Relaxed structures: AgCrSSe

In AgCrSSe, one Se atom in 7 was replaced by P, As or Sb. All runs used one cell of 28 atoms, in which the atoms and the lattice relaxed.

P substituting for Se in AgCrSSe (R3m), 1 in 7, spin-polarized, relaxed in PBE (Quantum ESPRESSO):
{"group": "R3", "cell": {"a": 9.601, "c": 20.669}, "sites": [["Ag", "3a", 0, 0, 0.5597], ["Ag", "9b", 0.0386, 0.8072, 0.2259], ["Ag", "9b", 0.18, 0.4733, 0.5602], ["Cr", "3a", 0, 0, 0.7183], ["Cr", "9b", 0.0484, 0.81, 0.3853], ["Cr", "9b", 0.1492, 0.4353, 0.7172], ["P", "3a", 0, 0, 0.9862], ["S", "3a", 0, 0, 0.4426], ["S", "9b", 0.0484, 0.8098, 0.1089], ["S", "9b", 0.1427, 0.4283, 0.4422], ["Se", "9b", 0.0481, 0.8082, 0.6468], ["Se", "9b", 0.1415, 0.427, 0.981]]}

As substituting for Se in AgCrSSe (R3m), 1 in 7, spin-polarized, relaxed in PBE (Quantum ESPRESSO):
{"group": "R3", "cell": {"a": 9.603, "c": 20.857}, "sites": [["Ag", "3a", 0, 0, 0.4407], ["Ag", "9b", 0.0442, 0.1988, 0.1088], ["Ag", "9b", 0.1288, 0.6965, 0.4409], ["As", "3a", 0, 0, 0.0141], ["Cr", "3a", 0, 0, 0.2821], ["Cr", "9b", 0.0481, 0.2379, 0.9471], ["Cr", "9b", 0.142, 0.7124, 0.2817], ["S", "3a", 0, 0, 0.5576], ["S", "9b", 0.0519, 0.2389, 0.225], ["S", "9b", 0.1431, 0.7146, 0.5571], ["Se", "9b", 0.046, 0.2392, 0.6855], ["Se", "9b", 0.1422, 0.7158, 0.0193]]}

Sb substituting for Se in AgCrSSe (R3m), 1 in 7, spin-polarized, relaxed in PBE (Quantum ESPRESSO):
28
Lattice="-1.7979 5.2552 -7.0372 5.4948 -1.0622 -7.0729 -3.6227 -4.2227 -7.0444" pbc="T T T"
Cr 0.049 -0.051 -21.059
Ag 1.259 0.477 -17.61
Se 0.063 -0.056 -15.396
Cr 1.818 1.013 -13.97
Cr -1.811 1.059 -14.035
Cr 0.076 -2.152 -13.926
S 3.703 2.075 -12.855
S 1.882 -1.067 -12.756
S -1.8 -1.034 -12.841
S -3.62 2.056 -12.828
S 0.042 2.053 -12.772
S 0.054 -4.217 -12.741
Ag 4.416 1.676 -10.579
Ag -1.841 -0.35 -10.515
Ag 2.047 -0.677 -10.354
Ag 0.127 -3.967 -10.303
Ag 0.263 1.853 -10.338
Sb -0.019 4.197 -8.792
Se 3.579 -2.134 -8.354
Se 0.027 -2.025 -8.381
Se -3.639 -2.09 -8.304
Se -1.842 1.029 -8.338
Se 1.894 1.013 -8.3
Cr 0.017 2.114 -6.961
Cr -1.786 -1.03 -6.901
Cr 1.832 -1.067 -6.847
S -0.009 -0.006 -5.71
Ag -0.414 -0.205 -3.31
